Relaxed structures: Al3B2Sb5

In Al3B2Sb5, every Al atom was replaced by Ga or In. Each began in the structure of Al3B2Sb5, and the atoms and the lattice relaxed within its symmetry.

Al3B2Sb5 (I-4m2), relaxed in r2SCAN (VASP):
{"group": "I-4m2", "cell": {"a": 4.082, "c": 29.646}, "sites": [["Al", "2b", 0, 0, 0.5], ["Al", "4e", 0, 0, 0.1105], ["B", "4e", 0, 0, 0.2913], ["Sb", "2d", 0, 0.5, 0.75], ["Sb", "4f", 0, 0.5, 0.1664], ["Sb", "4f", 0, 0.5, 0.5553]]}

Ga3B2Sb5 (I-4m2), relaxed in r2SCAN (VASP):
{"group": "I-4m2", "cell": {"a": 4.067, "c": 29.317}, "sites": [["B", "4e", 0, 0, 0.292], ["Ga", "2b", 0, 0, 0.5], ["Ga", "4e", 0, 0, 0.11], ["Sb", "2d", 0, 0.5, 0.75], ["Sb", "4f", 0, 0.5, 0.1653], ["Sb", "4f", 0, 0.5, 0.5551]]}

Ga3B2Sb5 (I-4m2), relaxed in PBEsol (VASP):
{"group": "I-4m2", "cell": {"a": 4.047, "c": 29.163}, "sites": [["B", "4e", 0, 0, 0.2916], ["Ga", "2b", 0, 0, 0.5], ["Ga", "4e", 0, 0, 0.1106], ["Sb", "2d", 0, 0.5, 0.75], ["Sb", "4f", 0, 0.5, 0.1663], ["Sb", "4f", 0, 0.5, 0.5554]]}

In3B2Sb5 (I-4m2), relaxed in PBEsol (VASP):
{"group": "I-4m2", "cell": {"a": 4.179, "c": 30.991}, "sites": [["B", "4e", 0, 0, 0.2874], ["In", "2b", 0, 0, 0.5], ["In", "4e", 0, 0, 0.1157], ["Sb", "2d", 0, 0.5, 0.75], ["Sb", "4f", 0, 0.5, 0.1746], ["Sb", "4f", 0, 0.5, 0.5581]]}

Ga3B2Sb5 (I-4m2), held on the lattice of Al3B2Sb5, relaxed in r2SCAN (VASP):
{"group": "I-4m2", "cell": {"a": 4.083, "c": 29.634}, "sites": [["B", "4e", 0, 0, 0.2921], ["Ga", "2b", 0, 0, 0.5], ["Ga", "4e", 0, 0, 0.1099], ["Sb", "2d", 0, 0.5, 0.75], ["Sb", "4f", 0, 0.5, 0.1652], ["Sb", "4f", 0, 0.5, 0.555]]}

Ga3B2Sb5 (I-4m2), held on the lattice of Al3B2Sb5, relaxed in PBEsol (VASP):
{"group": "I-4m2", "cell": {"a": 4.062, "c": 29.551}, "sites": [["B", "4e", 0, 0, 0.2917], ["Ga", "2b", 0, 0, 0.5], ["Ga", "4e", 0, 0, 0.1104], ["Sb", "2d", 0, 0.5, 0.75], ["Sb", "4f", 0, 0.5, 0.1661], ["Sb", "4f", 0, 0.5, 0.5554]]}
